Relaxed structures: AgCu8

Films of AgCu8 with (10-11) faces were cut to different thicknesses. Each has the bulk's composition, and bare surfaces. Indices refer to the conventional cell of the ordered crystal (R-3). On the cubic axes of the simpler crystal in which Cu and Ag aren't told apart, (10-11) is of the type {751}. The in-plane lattice was held at the bulk's, and all atoms relaxed.

The (10-11) surface of AgCu8 (R-3), 3.8 Å film, relaxed in r2SCAN:
9
Lattice="6.7947 -0.0002 0 -1.4761 4.2287 0 0 0 16.4378" pbc="T T F"
Cu 1.511 3.729 6.693
Cu 0.538 0.199 7.001
Cu 4.83 0.887 7.391
Cu 2.488 1.625 7.872
Ag 0 2.372 8.219
Cu 4.307 3.119 8.566
Cu 1.964 3.857 9.047
Cu 0.938 0.316 9.437
Cu 5.284 1.015 9.745

The (10-11) surface of AgCu8 (R-3), 3.8 Å film, relaxed in PBEsol:
9
Lattice="6.7633 0 0 -1.4692 4.2089 0 0 0 16.4378" pbc="T T F"
Cu 1.501 3.708 6.697
Cu 0.533 0.196 7.005
Cu 4.809 0.884 7.391
Cu 2.473 1.62 7.871
Ag 0 2.361 8.219
Cu 4.29 3.102 8.567
Cu 1.954 3.837 9.047
Cu 0.936 0.317 9.433
Cu 5.263 1.014 9.74

The (10-11) surface of AgCu8 (R-3), 7.6 Å film, relaxed in r2SCAN:
18
Lattice="6.7947 -0.0002 0 -1.4761 4.2287 0 0 0 20.2193" pbc="T T F"
Cu 1.539 3.74 6.71
Cu 0.538 0.18 7.004
Cu 4.834 0.864 7.484
Cu 2.49 1.642 7.784
Ag -0.014 2.352 8.126
Cu 4.325 3.117 8.6
Cu 1.972 3.848 9.125
Cu 0.979 0.339 9.492
Cu 5.339 1.071 9.95
Cu 2.932 1.816 10.27
Cu 0.497 2.548 10.727
Cu 4.822 3.268 11.095
Cu 2.469 3.998 11.62
Ag 1.49 0.535 12.093
Cu 5.781 1.245 12.436
Cu 3.437 2.023 12.735
Cu 0.938 2.707 13.216
Cu 5.256 3.376 13.509

The (10-11) surface of AgCu8 (R-3), 7.6 Å film, relaxed in PBEsol:
18
Lattice="6.7633 0 0 -1.4692 4.2089 0 0 0 20.2193" pbc="T T F"
Cu 1.524 3.721 6.722
Cu 0.529 0.179 7.018
Cu 4.812 0.863 7.489
Cu 2.473 1.638 7.793
Ag -0.014 2.342 8.141
Cu 4.306 3.101 8.606
Cu 1.961 3.83 9.127
Cu 0.976 0.339 9.494
Cu 5.315 1.066 9.947
Cu 2.918 1.808 10.272
Cu 0.493 2.535 10.725
Cu 4.802 3.253 11.092
Cu 2.457 3.982 11.613
Ag 1.484 0.531 12.078
Cu 5.759 1.236 12.426
Cu 3.421 2.011 12.73
Cu 0.94 2.695 13.201
Cu 5.239 3.361 13.498

The (10-11) surface of AgCu8 (R-3), 11.3 Å film, relaxed in r2SCAN:
27
Lattice="6.7947 -0.0002 0 -1.4761 4.2287 0 0 0 24.0008" pbc="T T F"
Cu 1.543 3.747 6.719
Cu 0.532 0.173 6.995
Cu 4.848 0.856 7.486
Cu 2.5 1.643 7.798
Ag -0.007 2.348 8.116
Cu 4.336 3.112 8.605
Cu 1.979 3.848 9.12
Cu 0.986 0.333 9.462
Cu 5.352 1.063 9.958
Cu 2.956 1.827 10.292
Cu 0.493 2.541 10.714
Cu 4.828 3.245 11.126
Cu 2.474 3.979 11.577
Ag 1.476 0.515 12
Cu 5.796 1.28 12.423
Cu 3.442 2.014 12.875
Cu 0.983 2.718 13.287
Cu 5.315 3.432 13.709
Cu 2.918 4.196 14.043
Cu 1.966 0.697 14.539
Cu 6.291 1.411 14.88
Cu 3.934 2.147 15.396
Ag 1.482 2.911 15.885
Cu -1.025 3.616 16.203
Cu 4.899 0.175 16.515
Cu 2.42 0.858 17.006
Cu -0.067 1.512 17.282

The (10-11) surface of AgCu8 (R-3), 11.3 Å film, relaxed in PBEsol:
27
Lattice="6.7633 0 0 -1.4692 4.2089 0 0 0 24.0008" pbc="T T F"
Cu 1.541 3.723 6.736
Cu 0.538 0.168 7.017
Cu 4.836 0.851 7.497
Cu 2.495 1.634 7.813
Ag 0.004 2.335 8.139
Cu 4.327 3.092 8.62
Cu 1.977 3.828 9.129
Cu 0.99 0.33 9.474
Cu 5.334 1.056 9.962
Cu 2.945 1.815 10.302
Cu 0.494 2.529 10.721
Cu 4.81 3.231 11.132
Cu 2.462 3.963 11.579
Ag 1.469 0.513 12
Cu 5.771 1.272 12.422
Cu 3.423 2.004 12.869
Cu 0.975 2.706 13.28
Cu 5.287 3.419 13.699
Cu 2.899 4.178 14.039
Cu 1.949 0.696 14.527
Cu 6.255 1.407 14.871
Cu 3.905 2.142 15.381
Ag 1.466 2.9 15.862
Cu -1.026 3.601 16.188
Cu 4.865 0.174 16.504
Cu 2.401 0.857 16.984
Cu -0.072 1.512 17.265

The (10-11) surface of AgCu8 (R-3), 15.1 Å film, relaxed in r2SCAN:
36
Lattice="6.7947 -0.0002 0 -1.4761 4.2287 0 0 0 27.7823" pbc="T T F"
Cu 1.564 3.744 6.7
Cu 0.556 0.17 6.98
Cu 4.865 0.849 7.477
Cu 2.52 1.642 7.782
Ag 0.012 2.345 8.097
Cu 4.356 3.108 8.597
Cu 1.997 3.844 9.111
Cu 1.002 0.33 9.449
Cu 5.371 1.06 9.949
Cu 2.975 1.825 10.282
Cu 0.507 2.54 10.7
Cu 4.841 3.244 11.127
Cu 2.491 3.981 11.575
Ag 1.485 0.513 11.985
Cu 5.807 1.278 12.422
Cu 3.453 2.012 12.864
Cu 0.989 2.714 13.257
Cu 5.33 3.43 13.721
Cu 2.941 4.201 14.061
Cu 1.963 0.689 14.525
Cu 6.294 1.391 14.918
Cu 3.94 2.124 15.36
Ag 1.467 2.89 15.797
Cu -1.015 3.65 16.207
Cu 4.905 0.159 16.655
Cu 2.445 0.863 17.082
Cu -0.023 1.578 17.5
Cu 4.376 2.342 17.833
Cu 1.95 3.072 18.334
Cu -0.521 3.787 18.672
Cu 5.39 0.294 19.185
Ag 2.94 1.057 19.685
Cu 0.432 1.761 20
Cu 4.881 2.553 20.305
Cu 2.396 3.232 20.802
Cu -0.088 3.887 21.082

The (10-11) surface of AgCu8 (R-3), 15.1 Å film, relaxed in PBEsol:
36
Lattice="6.7633 0 0 -1.4692 4.2089 0 0 0 27.7823" pbc="T T F"
Cu 1.557 3.721 6.729
Cu 0.557 0.167 7.014
Cu 4.85 0.847 7.5
Cu 2.511 1.633 7.808
Ag 0.019 2.333 8.132
Cu 4.344 3.089 8.622
Cu 1.993 3.824 9.13
Cu 1.004 0.327 9.472
Cu 5.351 1.054 9.963
Cu 2.964 1.813 10.301
Cu 0.509 2.526 10.718
Cu 4.824 3.229 11.141
Cu 2.481 3.964 11.587
Ag 1.481 0.509 11.995
Cu 5.785 1.269 12.429
Cu 3.437 2 12.867
Cu 0.986 2.7 13.26
Cu 5.306 3.415 13.718
Cu 2.926 4.18 14.064
Cu 1.953 0.686 14.522
Cu 6.264 1.387 14.916
Cu 3.916 2.118 15.353
Ag 1.457 2.877 15.787
Cu -1.011 3.632 16.195
Cu 4.878 0.157 16.641
Cu 2.429 0.86 17.065
Cu -0.025 1.573 17.481
Cu 4.351 2.333 17.819
Cu 1.934 3.059 18.31
Cu -0.523 3.771 18.652
Cu 5.358 0.297 19.161
Ag 2.92 1.054 19.65
Cu 0.428 1.753 19.974
Cu 4.852 2.54 20.283
Cu 2.381 3.22 20.768
Cu -0.088 3.875 21.053
